Relaxed structures: Hf2CS

In Hf2CS, every C atom was replaced by N or O. Each began in the structure of Hf2CS, and the atoms and the lattice relaxed within its symmetry.

Hf2CS (P63/mmc), relaxed in r2SCAN (our DFT code):
{"group": "P6_3/mmc", "cell": {"a": 3.378, "c": 12.021}, "sites": [["C", "2a", 0, 0, 0], ["Hf", "4f", "1/3", "2/3", 0.5996], ["S", "2c", "1/3", "2/3", 0.25]]}

Hf2CS (P63/mmc), relaxed in SOGGA (VASP):
{"group": "P6_3/mmc", "cell": {"a": 3.331, "c": 11.925}, "sites": [["C", "2a", 0, 0, 0], ["Hf", "4f", "1/3", "2/3", 0.6007], ["S", "2c", "1/3", "2/3", 0.25]]}

Hf2CS (P63/mmc), relaxed in WC (GPAW):
{"group": "P6_3/mmc", "cell": {"a": 3.355, "c": 11.982}, "sites": [["C", "2a", 0, 0, 0], ["Hf", "4f", "1/3", "2/3", 0.6005], ["S", "2c", "1/3", "2/3", 0.25]]}

Hf2CS (P63/mmc), relaxed in revTPSS (VASP):
{"group": "P6_3/mmc", "cell": {"a": 3.354, "c": 12.017}, "sites": [["C", "2a", 0, 0, 0], ["Hf", "4f", "1/3", "2/3", 0.5999], ["S", "2c", "1/3", "2/3", 0.25]]}

Hf2NS (P63/mmc), relaxed in PBEsol (our DFT code):
{"group": "P6_3/mmc", "cell": {"a": 3.306, "c": 11.838}, "sites": [["Hf", "4f", "1/3", "2/3", 0.5989], ["N", "2a", 0, 0, 0], ["S", "2c", "1/3", "2/3", 0.25]]}

Hf2NS (P63/mmc), relaxed in SOGGA (VASP):
{"group": "P6_3/mmc", "cell": {"a": 3.287, "c": 11.816}, "sites": [["Hf", "4f", "1/3", "2/3", 0.599], ["N", "2a", 0, 0, 0], ["S", "2c", "1/3", "2/3", 0.25]]}

Hf2NS (P63/mmc), relaxed in WC (GPAW):
{"group": "P6_3/mmc", "cell": {"a": 3.316, "c": 11.866}, "sites": [["Hf", "4f", "1/3", "2/3", 0.5989], ["N", "2a", 0, 0, 0], ["S", "2c", "1/3", "2/3", 0.25]]}

Hf2NS (P63/mmc), relaxed in revTPSS (VASP):
{"group": "P6_3/mmc", "cell": {"a": 3.317, "c": 11.894}, "sites": [["Hf", "4f", "1/3", "2/3", 0.5983], ["N", "2a", 0, 0, 0], ["S", "2c", "1/3", "2/3", 0.25]]}

Hf2OS (P63/mmc), relaxed in PBEsol (our DFT code):
{"group": "P6_3/mmc", "cell": {"a": 3.149, "c": 12.918}, "sites": [["Hf", "4f", "1/3", "2/3", 0.6116], ["O", "2a", 0, 0, 0], ["S", "2c", "1/3", "2/3", 0.25]]}

Hf2OS (P63/mmc), relaxed in SOGGA (VASP):
{"group": "P6_3/mmc", "cell": {"a": 3.136, "c": 12.812}, "sites": [["Hf", "4f", "1/3", "2/3", 0.611], ["O", "2a", 0, 0, 0], ["S", "2c", "1/3", "2/3", 0.25]]}

Hf2OS (P63/mmc), relaxed in WC (GPAW):
{"group": "P6_3/mmc", "cell": {"a": 3.159, "c": 12.93}, "sites": [["Hf", "4f", "1/3", "2/3", 0.6114], ["O", "2a", 0, 0, 0], ["S", "2c", "1/3", "2/3", 0.25]]}

Hf2OS (P63/mmc), relaxed in revTPSS (VASP):
{"group": "P6_3/mmc", "cell": {"a": 3.148, "c": 13.005}, "sites": [["Hf", "4f", "1/3", "2/3", 0.6111], ["O", "2a", 0, 0, 0], ["S", "2c", "1/3", "2/3", 0.25]]}

Hf2OS (P63/mmc), held on the lattice of Hf2CS, relaxed in r2SCAN (our DFT code):
{"group": "P6_3/mmc", "cell": {"a": 3.378, "c": 12.021}, "sites": [["Hf", "4f", "1/3", "2/3", 0.6036], ["O", "2a", 0, 0, 0], ["S", "2c", "1/3", "2/3", 0.25]]}

Hf2OS (P63/mmc), held on the lattice of Hf2CS, relaxed in PBEsol (our DFT code):
{"group": "P6_3/mmc", "cell": {"a": 3.344, "c": 11.957}, "sites": [["Hf", "4f", "1/3", "2/3", 0.6051], ["O", "2a", 0, 0, 0], ["S", "2c", "1/3", "2/3", 0.25]]}

Hf2OS (P63/mmc), held on the lattice of Hf2CS, relaxed in SOGGA (VASP):
{"group": "P6_3/mmc", "cell": {"a": 3.331, "c": 11.924}, "sites": [["Hf", "4f", "1/3", "2/3", 0.6049], ["O", "2a", 0, 0, 0], ["S", "2c", "1/3", "2/3", 0.25]]}

Hf2OS (P63/mmc), held on the lattice of Hf2CS, relaxed in WC (GPAW):
{"group": "P6_3/mmc", "cell": {"a": 3.355, "c": 11.982}, "sites": [["Hf", "4f", "1/3", "2/3", 0.6047], ["O", "2a", 0, 0, 0], ["S", "2c", "1/3", "2/3", 0.25]]}

Hf2OS (P63/mmc), held on the lattice of Hf2CS, relaxed in revTPSS (VASP):
{"group": "P6_3/mmc", "cell": {"a": 3.354, "c": 12.017}, "sites": [["Hf", "4f", "1/3", "2/3", 0.6039], ["O", "2a", 0, 0, 0], ["S", "2c", "1/3", "2/3", 0.25]]}
